Computed properties of Mg3CdZn2Se6 (P1)

Mg3CdZn2Se6 was built from Mg2ZnSe3 (Cc) by replacing 25% of the Mg by Cd in an ordered pattern.

How was it computed?
Our DFT code relaxed the cell in r2SCAN, with our DFT code's soft PAW datasets, plane waves to 500 eV, Gaussian smearing of 0.02 eV. That geometry also served for the hybrid HSE06 (VASP). A copy was also relaxed with PBEsol (our DFT code).

Computing times, on virtual CPUs of a shared AMD EPYC server
Method | k-points | One run
r2SCAN (our DFT code) | 4×4×4 | 3.7 min on 1 CPU
PBEsol (our DFT code) | 4×4×4 | 2.3 min on 1 CPU
r2SCAN+rVV10 (our DFT code) | 4×4×4 | 95 s on 2 CPUs
HSE06 (VASP) | 2×2×2 | not given
DD-RSH-CAM (VASP) | 2×2×2 | not given
One run is the wall time to compute the 12-atom cell from scratch, at fixed geometry with those k-points, plus any analysis of its bands, orbitals and charges, which differs between methods. One run of DD-RSH-CAM (VASP) leaves out the run for its permittivity.

Where are the atoms?
Triclinic, P1 (No. 1), with a = 7.178 Å, b = 7.199 Å, c = 7.215 Å, α = 60.1°, β = 80.6°, γ = 70.9°
Cd (0.000, 0.085, 0.832)
Mg (0.500, 0.917, 0.170), (0.499, 0.256, 0.492), (0.002, 0.747, 0.506)
Zn (0.999, 0.421, 0.161), (0.498, 0.583, 0.839)
Se (0.878, 0.774, 0.178), (0.390, 0.948, 0.831), (0.380, 0.623, 0.514), (0.877, 0.137, 0.478), (0.863, 0.468, 0.844), (0.365, 0.305, 0.155)

What is known of its stability?
At 0 K, r2SCAN finds no imaginary vibration at the zone centre.

What does the calculation predict?
Property | r2SCAN | HSE06 | PBEsol
Band gap (eV) | 2.34 | 2.79 | 1.67
Formation energy (eV/atom) | −1.133 | n/a | −0.915
Volume per atom (Å³) | 25.45 | n/a | 25.13
Mean static permittivity | 8.1 | n/a | 8.7
Bulk modulus (GPa) | n/a | n/a | 53
Harmonic-mean electron mass (m_e) | 0.171 | n/a | n/a

In r2SCAN the gap is direct; the valence edge is mainly Se p. VdW-DF2 in the program VASP disagrees on the volume per atom, giving 27.74 Å³.